Crystal record: Hf3C2Si (P63/mmc)

The starting structure is a calculated one, made by putting other elements into a structure from the Materials Project or the Crystallography Open Database and relaxing it with the learned potential PET-OMat.

The geometry is from r2SCAN (our DFT code, 500 eV cutoff) under symmetry constraints. Values from PBEsol (our DFT code), the machine-learned potential PET-MAD-S 1.6 and the hybrid HSE06 (our DFT code) follow a separate relaxation.

Computing times, on virtual CPUs of a shared AMD EPYC server
Method | k-points | One run
r2SCAN (our DFT code) | 11×11×2 | 78 s on 1 CPU
r2SCAN (VASP) | 11×11×2 | not given
PBEsol (our DFT code) | 11×11×2 | 42 s on 1 CPU
r2SCAN+SOC (our DFT code) | 11×11×2 | 86 s on 2 CPUs
HSE06 (our DFT code) | 10×10×2 | 38 s on 8 CPUs
HSE12s (our DFT code) | 10×10×2 | 53 s on 8 CPUs
PET-MAD-S 1.6 | n/a | under 1 s on 1 CPU
One run is the wall time to compute the 12-atom cell from scratch, at fixed geometry with those k-points, plus any analysis of its bands, orbitals and charges, which differs between methods.

The formation energy's elemental references include diamond-cubic C. HSE06 tends to make a metal's bands too wide and its moments too large, so a GGA is often nearer to measurement. The density of states is a broadened average over interpolated bands, and can be 20% or more from the value at the Fermi level itself. The k-mesh alone can make changes of about 3% in the density of states, so its trend here is hardly resolved.

data_Hf3C2Si
_symmetry_space_group_name_H-M 'P63/mmc'
_symmetry_Int_Tables_number 194
_cell_length_a 3.293
_cell_length_b 3.293
_cell_length_c 18.54
_cell_angle_alpha 90
_cell_angle_beta 90
_cell_angle_gamma 120
loop_
_atom_site_label
_atom_site_fract_x
_atom_site_fract_y
_atom_site_fract_z
C1 0.6667 0.3333 0.0741
Si1 0 0 0.25
Hf1 0 0 0
Hf2 0.3333 0.6667 0.1387

At 0 K, PBEsol finds no imaginary vibration at the zone centre, though PET-MAD-S 1.6 finds it unstable, with imaginary vibration in a supercell of 48 atoms (down to 165i cm⁻¹).

Property | r2SCAN | PBEsol | PET-MAD-S 1.6 | HSE06
Formation energy (eV/atom) | −0.988 | −0.934 | −0.978 | −0.954
Bulk modulus (GPa) | n/a | 191 | 173 | 190
Density of states within 0.4 eV of E_F (states/eV per atom) | 0.26 | 0.26 | n/a | 0.23
Shear modulus (GPa) | n/a | 140 | 107 | 139